Relaxed structures: CaAg2In2

In CaAg2In2, one In atom in 12 (5-fold site) was replaced by Mg or Ga. All runs used one cell of 30 atoms, in which the atoms and the lattice relaxed.

Mg substituting for In (5-fold site) in CaAg2In2 (Fmmm), 1 in 12, relaxed in PBEsol:
{"group": "Fmm2", "cell": {"a": 6.112, "b": 18.306, "c": 24.903}, "sites": [["Ag", "4a", 0, 0, 0.011], ["Ag", "4a", 0, 0, 0.6599], ["Ag", "8b", 0.25, 0.25, 0.3283], ["Ag", "8c", 0, 0.1654, 0.5106], ["Ag", "8c", 0, 0.1668, 0.1549], ["Ag", "16e", 0.2474, 0.083, 0.3358], ["Ca", "4a", 0, 0, 0.2005], ["Ca", "4a", 0, 0, 0.4601], ["Ca", "8c", 0, 0.1644, 0.9631], ["Ca", "8c", 0, 0.1694, 0.7048], ["In", "4a", 0, 0, 0.9039], ["In", "8b", 0.25, 0.25, 0.0825], ["In", "8c", 0, 0.1604, 0.2621], ["In", "8c", 0, 0.1743, 0.4033], ["In", "16e", 0.2477, 0.0825, 0.5838], ["Mg", "4a", 0, 0, 0.7669]]}

Ga substituting for In (5-fold site) in CaAg2In2 (Fmmm), 1 in 12, relaxed in PBEsol:
{"group": "Fmm2", "cell": {"a": 6.098, "b": 18.375, "c": 24.594}, "sites": [["Ag", "4a", 0, 0, 0.0113], ["Ag", "4a", 0, 0, 0.659], ["Ag", "8b", 0.25, 0.25, 0.3406], ["Ag", "8c", 0, 0.1654, 0.5103], ["Ag", "8c", 0, 0.1685, 0.1564], ["Ag", "16e", 0.2424, 0.081, 0.8258], ["Ca", "4a", 0, 0, 0.2119], ["Ca", "4a", 0, 0, 0.4671], ["Ca", "8c", 0, 0.1614, 0.7066], ["Ca", "8c", 0, 0.1697, 0.9592], ["Ga", "4a", 0, 0, 0.7614], ["In", "4a", 0, 0, 0.9022], ["In", "8b", 0.25, 0.25, 0.0821], ["In", "8c", 0, 0.1542, 0.4017], ["In", "8c", 0, 0.1754, 0.2646], ["In", "16e", 0.2496, 0.0832, 0.0852]]}
